MoPt5 (Cmmm)

This crystal was modelled from FePt5 (Cmmm) by replacing Fe by Mo.

r2SCAN: meta-GGA DFT, gave the structure
HSE06: hybrid DFT, relaxed for itself
PBEsol: plane-wave DFT, relaxed for itself
PET-OMat-S: machine-learned potential, relaxed for itself

Computing times, on virtual CPUs of a shared AMD EPYC server
Method | k-points | One run
r2SCAN | 9×9×9 | 67 s on 1 CPU
PBEsol | 9×9×9 | 39 s on 1 CPU
r2SCAN+rVV10 | 9×9×9 | 56 s on 1 CPU
HSE06 | 7×7×7 | 61 s on 4 CPUs
PET-OMat-S | n/a | under 1 s on 1 CPU
One run is the wall time to compute the 6-atom cell from scratch, at fixed geometry with those k-points, plus any analysis of its bands, orbitals and charges, which differs between methods.

HSE06 tends to make a metal's bands too wide and its moments too large, so a GGA is often nearer to measurement. The density of states is a broadened average over interpolated bands, and can be 20% or more from the value at the Fermi level itself.

Orthorhombic, Cmmm (No. 65), with a = 3.902 Å, b = 11.868 Å, c = 3.953 Å
Mo 2a (0, 0, 0)
Pt 2c (0, 1/2, 1/2), 4i (0, 0.3409, 0), 4j (0, 0.1638, 1/2)

At 0 K, r2SCAN finds no imaginary vibration at the zone centre.

Formation energy (eV/atom): r2SCAN gives −0.207, HSE06 gives −0.231, PBEsol gives −0.215, PET-OMat-S gives −0.223
Volume per atom (Å³): r2SCAN gives 15.26, HSE06 gives 15.09, PBEsol gives 15.00, PET-OMat-S gives 15.55
Bulk modulus (GPa): PBEsol gives 289, PET-OMat-S gives 242
Density of states at E_F (states/eV per atom): r2SCAN gives 1.05, HSE06 gives 0.72, PBEsol gives 1.09
Shear modulus (GPa): PBEsol gives 106, PET-OMat-S gives 84
Debye temperature from elasticity (K): PBEsol gives 313, PET-OMat-S gives 281
Highest phonon at Γ (cm⁻¹): r2SCAN gives 194, HSE06 gives 187, PBEsol gives 202, PET-OMat-S gives 185

It has no band gap in r2SCAN, and the states at the Fermi level are mainly Pt d and Mo d. It has none in HSE06 either. The force field EAM disagrees on the shear modulus, giving 52 GPa.